Relaxed structures: MgNiSi

One point defect at a time was put into MgNiSi: Si-on-Mg antisite; Si vacancy; Ni vacancy. The perfect cell has 30 atoms. Its lattice was held, and the atoms relaxed.

A neutral Si-on-Mg antisite in MgNiSi (I4/mmm), 30-atom cell, relaxed in r2SCAN:
{"group": "I4", "cell": {"a": 8.717, "c": 11.806}, "sites": [["Mg", "2a", 0, 0, 0.4374], ["Mg", "8c", 0.1006, 0.7056, 0.2574], ["Mg", "8c", 0.1049, 0.6936, 0.9433], ["Ni", "4b", 0, 0.5, 0.1008], ["Ni", "8c", 0.0929, 0.1866, 0.6114], ["Ni", "8c", 0.0938, 0.1994, 0.0913], ["Si", "2a", 0, 0, 0.2058], ["Si", "2a", 0, 0, 0.7422], ["Si", "2a", 0, 0, 0.9717], ["Si", "8c", 0.0992, 0.7034, 0.4946], ["Si", "8c", 0.104, 0.6942, 0.7123]]}

A neutral Si-on-Mg antisite in MgNiSi (I4/mmm), 30-atom cell, relaxed in PBEsol:
{"group": "I4", "cell": {"a": 8.68, "c": 11.818}, "sites": [["Mg", "2a", 0, 0, 0.4369], ["Mg", "8c", 0.1008, 0.7049, 0.2586], ["Mg", "8c", 0.1039, 0.6938, 0.9424], ["Ni", "4b", 0, 0.5, 0.101], ["Ni", "8c", 0.0937, 0.1877, 0.6106], ["Ni", "8c", 0.0952, 0.1985, 0.0919], ["Si", "2a", 0, 0, 0.2065], ["Si", "2a", 0, 0, 0.7423], ["Si", "2a", 0, 0, 0.9708], ["Si", "8c", 0.0993, 0.7033, 0.4939], ["Si", "8c", 0.1038, 0.6946, 0.7129]]}

A neutral Si vacancy in MgNiSi (I4/mmm), 30-atom cell, relaxed in r2SCAN:
{"group": "I4", "cell": {"a": 8.717, "c": 11.806}, "sites": [["Mg", "2a", 0, 0, 0.4414], ["Mg", "2a", 0, 0, 0.7485], ["Mg", "8c", 0.099, 0.7023, 0.9437], ["Mg", "8c", 0.0992, 0.6999, 0.2585], ["Ni", "4b", 0, 0.5, 0.1013], ["Ni", "8c", 0.0988, 0.196, 0.1019], ["Ni", "8c", 0.0995, 0.204, 0.5987], ["Si", "2a", 0, 0, 0.2095], ["Si", "8c", 0.1036, 0.7004, 0.7078], ["Si", "8c", 0.1041, 0.6979, 0.4913]]}

A neutral Si vacancy in MgNiSi (I4/mmm), 30-atom cell, relaxed in PBEsol:
{"group": "I4", "cell": {"a": 8.68, "c": 11.818}, "sites": [["Mg", "2a", 0, 0, 0.4399], ["Mg", "2a", 0, 0, 0.7532], ["Mg", "8c", 0.0984, 0.7048, 0.9427], ["Mg", "8c", 0.099, 0.6996, 0.2594], ["Ni", "4b", 0, 0.5, 0.1009], ["Ni", "8c", 0.099, 0.1965, 0.1019], ["Ni", "8c", 0.0993, 0.2031, 0.5986], ["Si", "2a", 0, 0, 0.209], ["Si", "8c", 0.1032, 0.6982, 0.4906], ["Si", "8c", 0.1033, 0.7006, 0.7083]]}

A neutral Ni vacancy in MgNiSi (I4/mmm), 30-atom cell, relaxed in r2SCAN:
{"group": "C2/m", "cell": {"a": 12.327, "b": 11.806, "c": 8.717, "beta": 135.0}, "sites": [["Mg", "4g", 0, 0.3408, 0], ["Mg", "8j", 0.0984, 0.1605, 0.7942], ["Mg", "8j", 0.1937, 0.3493, 0.5974], ["Ni", "2c", 0, 0, 0.5], ["Ni", "4i", 0.0977, 0.5, 0.2895], ["Ni", "4i", 0.0986, 0, 0.2997], ["Ni", "4i", 0.1923, 0, 0.0787], ["Ni", "4i", 0.2027, 0.5, 0.1062], ["Si", "4g", 0, 0.1087, 0], ["Si", "8j", 0.1004, 0.3958, 0.8002], ["Si", "8j", 0.2005, 0.1103, 0.599]]}

A neutral Ni vacancy in MgNiSi (I4/mmm), 30-atom cell, relaxed in PBEsol:
{"group": "C2/m", "cell": {"a": 12.275, "b": 11.818, "c": 8.68, "beta": 135.0}, "sites": [["Mg", "4g", 0, 0.3397, 0], ["Mg", "8j", 0.0989, 0.1616, 0.7953], ["Mg", "8j", 0.1942, 0.3485, 0.5977], ["Ni", "2c", 0, 0, 0.5], ["Ni", "4i", 0.0979, 0.5, 0.2889], ["Ni", "4i", 0.0985, 0, 0.3], ["Ni", "4i", 0.1922, 0, 0.0787], ["Ni", "4i", 0.2023, 0.5, 0.1054], ["Si", "4g", 0, 0.1092, 0], ["Si", "8j", 0.0997, 0.3955, 0.7985], ["Si", "8j", 0.2004, 0.111, 0.5991]]}
